Relaxed structures: PbTiO3

In PbTiO3, one Pb atom in 6 was replaced by Ga or Bi. All runs used one cell of 30 atoms, in which the atoms and the lattice relaxed.

Ga substituting for Pb in PbTiO3 (P4mm), 1 in 6, spin-polarized, relaxed in PBEsol (VASP):
30
Lattice="-3.8356 3.8321 4.347 -3.8356 -3.8321 4.347 3.8468 0 8.7035" pbc="T T T"
Ga -0.022 0 1.168
Ti -1.946 -1.94 2.57
Ti -1.946 1.94 2.57
O -1.854 -1.824 4.312
O -1.854 1.824 4.312
Pb -3.852 0 4.851
Pb 0.046 0 4.874
O -3.84 -2.011 6.408
O -3.84 2.011 6.408
O -5.681 0 6.539
O -1.977 0 6.515
O 1.903 0 6.524
Ti -1.889 -1.902 6.849
Ti -1.889 1.902 6.849
O -1.91 -1.967 8.611
O -1.91 1.967 8.611
Pb -3.828 0 9.206
Pb 0.058 0 9.229
O -5.816 0 10.714
O 1.985 0 10.75
O -3.836 -1.894 10.82
O -1.914 0 10.782
O -3.836 1.894 10.82
O 0.017 -1.884 10.863
O 0.017 1.884 10.863
Ti -1.902 -1.909 11.268
Ti -1.902 1.909 11.268
O -1.981 -1.819 13.012
O -1.981 1.819 13.012
Pb -3.837 0 13.594

Bi substituting for Pb in PbTiO3 (P4mm), 1 in 6, spin-polarized, relaxed in PBEsol (VASP):
30
Lattice="-3.8984 3.8961 4.12 -3.8984 -3.8961 4.12 3.8999 0 8.2414" pbc="T T T"
Bi -0.029 0 0.691
O -1.9 0 2.014
Ti -1.986 -1.984 2.372
Ti -1.986 1.984 2.372
O -1.98 -1.969 4.16
O -1.98 1.969 4.16
Pb -3.917 0 4.548
Pb 0.048 0 4.581
O -3.906 -2.028 6.128
O 1.952 0 6.149
O -3.906 2.028 6.128
O -0.009 -1.956 6.194
O -5.801 0 6.168
O -2.002 0 6.194
O -0.009 1.956 6.194
Ti -1.923 -1.92 6.476
Ti -1.923 1.92 6.476
O -1.965 -1.967 8.271
O -1.965 1.967 8.271
Pb -3.877 0 8.715
Pb 0.016 0 8.691
O -5.911 0 10.238
O 0.016 -1.949 10.279
O -1.939 0 10.294
O 0.016 1.949 10.279
Ti -1.936 -1.951 10.598
Ti -1.936 1.951 10.598
O -1.901 -1.987 12.395
O -1.901 1.987 12.395
Pb -3.918 0 12.809
